Relaxed structures: RuRh3

Films of RuRh3 with (100) faces were cut to different thicknesses. Each has the bulk's composition, and bare surfaces. The in-plane lattice was held at the bulk's, and all atoms relaxed.

RuRh3 (I4/mmm), relaxed in r2SCAN:
{"group": "I4/mmm", "cell": {"a": 3.79, "c": 15.217}, "sites": [["Rh", "4c", 0, 0.5, 0], ["Rh", "4d", 0, 0.5, 0.25], ["Rh", "4e", 0, 0, 0.3773], ["Ru", "4e", 0, 0, 0.1271]]}

RuRh3 (I4/mmm), relaxed in PBEsol:
{"group": "I4/mmm", "cell": {"a": 3.772, "c": 15.132}, "sites": [["Rh", "4c", 0, 0.5, 0], ["Rh", "4d", 0, 0.5, 0.25], ["Rh", "4e", 0, 0, 0.377], ["Ru", "4e", 0, 0, 0.1268]]}

The (100) surface of RuRh3 (I4/mmm), 3.8 Å film, relaxed in r2SCAN:
16
Lattice="15.2166 0 0 0 3.7895 0 0 0 14.8853" pbc="T T F"
Rh 0 0 6.083
Rh 2.063 1.895 6.169
Rh 13.153 1.895 6.169
Rh 4.092 0 6.559
Rh 11.124 0 6.559
Rh 7.608 0 7.061
Ru 5.766 1.895 7.155
Ru 9.451 1.895 7.155
Ru 1.842 0 7.73
Ru 13.374 0 7.73
Rh 0 1.895 7.825
Rh 3.516 1.895 8.326
Rh 11.701 1.895 8.326
Rh 5.545 0 8.716
Rh 9.672 0 8.716
Rh 7.608 1.895 8.802

The (100) surface of RuRh3 (I4/mmm), 3.8 Å film, relaxed in PBEsol:
16
Lattice="15.1318 0 0 0 3.7718 0 0 0 14.8853" pbc="T T F"
Rh 0 0 6.165
Rh 2.015 1.886 6.25
Rh 13.116 1.886 6.25
Rh 4.013 0 6.567
Rh 11.119 0 6.567
Rh 7.566 0 6.982
Ru 5.738 1.886 7.03
Ru 9.394 1.886 7.03
Ru 1.828 0 7.855
Ru 13.304 0 7.855
Rh 0 1.886 7.904
Rh 3.553 1.886 8.318
Rh 11.579 1.886 8.318
Rh 5.551 0 8.635
Rh 9.581 0 8.635
Rh 7.566 1.886 8.721

The (100) surface of RuRh3 (I4/mmm), 5.7 Å film, relaxed in r2SCAN:
24
Lattice="15.2166 0 0 0 3.7895 0 0 0 16.7705" pbc="T T F"
Rh 7.608 0 6.532
Rh 0 0 6.602
Rh 3.852 0 6.567
Rh 11.365 0 6.567
Rh 1.9 1.895 6.579
Ru 5.707 1.895 6.576
Ru 9.51 1.895 6.576
Rh 13.316 1.895 6.579
Ru 1.944 0 8.385
Rh 5.745 0 8.385
Rh 9.472 0 8.385
Ru 13.273 0 8.385
Rh 0 1.895 8.385
Rh 3.827 1.895 8.385
Rh 7.608 1.895 8.385
Rh 11.39 1.895 8.385
Rh 0 0 10.169
Rh 3.852 0 10.204
Rh 7.608 0 10.239
Rh 11.365 0 10.204
Rh 1.9 1.895 10.191
Ru 5.707 1.895 10.194
Ru 9.51 1.895 10.194
Rh 13.316 1.895 10.191

The (100) surface of RuRh3 (I4/mmm), 5.7 Å film, relaxed in PBEsol:
24
Lattice="15.1318 0 0 0 3.7718 0 0 0 16.7705" pbc="T T F"
Rh 7.566 0 6.543
Rh 0 0 6.605
Rh 3.823 0 6.575
Rh 11.309 0 6.575
Rh 1.891 1.886 6.585
Ru 5.676 1.886 6.58
Ru 9.456 1.886 6.58
Rh 13.241 1.886 6.585
Ru 1.927 0 8.385
Rh 5.708 0 8.385
Rh 9.423 0 8.385
Ru 13.204 0 8.385
Rh 0 1.886 8.385
Rh 3.805 1.886 8.385
Rh 7.566 1.886 8.385
Rh 11.327 1.886 8.385
Rh 0 0 10.165
Rh 3.823 0 10.196
Rh 7.566 0 10.228
Rh 11.309 0 10.196
Rh 1.891 1.886 10.186
Ru 5.676 1.886 10.191
Ru 9.456 1.886 10.191
Rh 13.241 1.886 10.186

The (100) surface of RuRh3 (I4/mmm), 7.5 Å film, relaxed in r2SCAN:
32
Lattice="15.2166 0 0 0 3.7895 0 0 0 18.6558" pbc="T T F"
Rh 0 0 6.507
Rh 1.949 1.895 6.503
Rh 13.268 1.895 6.503
Rh 3.914 0 6.558
Rh 7.608 0 6.605
Rh 11.303 0 6.558
Ru 5.743 1.895 6.624
Ru 9.474 1.895 6.624
Ru 1.94 0 8.227
Ru 13.277 0 8.227
Rh 0 1.895 8.279
Rh 5.749 0 8.431
Rh 9.468 0 8.431
Rh 3.84 1.895 8.38
Rh 11.376 1.895 8.38
Rh 7.608 1.895 8.452
Rh 0 0 10.203
Rh 1.859 1.895 10.225
Rh 13.357 1.895 10.225
Rh 3.768 0 10.275
Rh 11.448 0 10.275
Rh 7.608 0 10.377
Ru 5.668 1.895 10.429
Ru 9.548 1.895 10.429
Ru 1.865 0 12.031
Ru 13.351 0 12.031
Rh 0 1.895 12.051
Rh 3.695 1.895 12.098
Rh 7.608 1.895 12.149
Rh 11.522 1.895 12.098
Rh 5.659 0 12.153
Rh 9.557 0 12.153

The (100) surface of RuRh3 (I4/mmm), 7.5 Å film, relaxed in PBEsol:
32
Lattice="15.1318 0 0 0 3.7718 0 0 0 18.6558" pbc="T T F"
Rh 0 0 6.528
Rh 1.931 1.886 6.525
Rh 13.201 1.886 6.525
Rh 3.877 0 6.57
Rh 7.566 0 6.608
Rh 11.255 0 6.57
Ru 5.707 1.886 6.624
Ru 9.425 1.886 6.624
Ru 1.924 0 8.255
Ru 13.208 0 8.255
Rh 0 1.886 8.297
Rh 5.711 0 8.424
Rh 9.42 0 8.424
Rh 3.813 1.886 8.381
Rh 7.566 1.886 8.444
Rh 11.319 1.886 8.381
Rh 0 0 10.211
Rh 1.855 1.886 10.232
Rh 13.277 1.886 10.232
Rh 3.753 0 10.275
Rh 11.379 0 10.275
Rh 7.566 0 10.359
Ru 5.642 1.886 10.401
Ru 9.49 1.886 10.401
Ru 1.859 0 12.032
Ru 13.273 0 12.032
Rh 0 1.886 12.048
Rh 5.635 0 12.131
Rh 9.497 0 12.131
Rh 3.689 1.886 12.086
Rh 7.566 1.886 12.128
Rh 11.443 1.886 12.086

The (100) surface of RuRh3 (I4/mmm), 9.4 Å film, relaxed in r2SCAN:
40
Lattice="15.2166 0 0 0 3.7895 0 0 0 20.5411" pbc="T T F"
Rh 7.608 0 6.539
Rh 0 0 6.567
Rh 3.855 0 6.553
Rh 11.362 0 6.553
Rh 1.909 1.895 6.551
Ru 5.701 1.895 6.567
Ru 9.516 1.895 6.567
Rh 13.308 1.895 6.551
Ru 1.928 0 8.312
Ru 13.288 0 8.312
Rh 5.735 0 8.367
Rh 9.482 0 8.367
Rh 0 1.895 8.363
Rh 3.815 1.895 8.38
Rh 7.608 1.895 8.37
Rh 11.402 1.895 8.38
Rh 0 0 10.271
Rh 3.794 0 10.271
Rh 7.608 0 10.271
Rh 11.422 0 10.271
Rh 1.868 1.895 10.271
Ru 5.677 1.895 10.271
Ru 9.539 1.895 10.271
Rh 13.348 1.895 10.271
Ru 1.928 0 12.229
Rh 5.735 0 12.174
Rh 9.482 0 12.174
Ru 13.288 0 12.229
Rh 0 1.895 12.179
Rh 3.815 1.895 12.161
Rh 7.608 1.895 12.171
Rh 11.402 1.895 12.161
Rh 0 0 13.974
Rh 3.855 0 13.988
Rh 7.608 0 14.002
Rh 11.362 0 13.988
Rh 1.909 1.895 13.99
Ru 5.701 1.895 13.974
Ru 9.516 1.895 13.974
Rh 13.308 1.895 13.99

The (100) surface of RuRh3 (I4/mmm), 9.4 Å film, relaxed in PBEsol:
40
Lattice="15.1318 0 0 0 3.7718 0 0 0 20.5411" pbc="T T F"
Rh 0 0 6.582
Rh 3.828 0 6.57
Rh 7.566 0 6.555
Rh 11.304 0 6.57
Rh 1.897 1.886 6.567
Ru 5.671 1.886 6.58
Ru 9.46 1.886 6.58
Rh 13.234 1.886 6.567
Ru 1.913 0 8.327
Ru 13.218 0 8.327
Rh 5.699 0 8.374
Rh 9.433 0 8.374
Rh 0 1.886 8.37
Rh 3.792 1.886 8.385
Rh 7.566 1.886 8.379
Rh 11.339 1.886 8.385
Rh 0 0 10.271
Rh 3.773 0 10.271
Rh 7.566 0 10.271
Rh 11.358 0 10.271
Rh 1.861 1.886 10.271
Ru 5.648 1.886 10.271
Ru 9.484 1.886 10.271
Rh 13.271 1.886 10.271
Ru 1.913 0 12.214
Rh 5.699 0 12.167
Rh 9.433 0 12.167
Ru 13.218 0 12.214
Rh 0 1.886 12.171
Rh 3.792 1.886 12.156
Rh 7.566 1.886 12.162
Rh 11.339 1.886 12.156
Rh 0 0 13.96
Rh 3.828 0 13.971
Rh 7.566 0 13.986
Rh 11.304 0 13.971
Rh 1.897 1.886 13.974
Ru 5.671 1.886 13.961
Ru 9.46 1.886 13.961
Rh 13.234 1.886 13.974
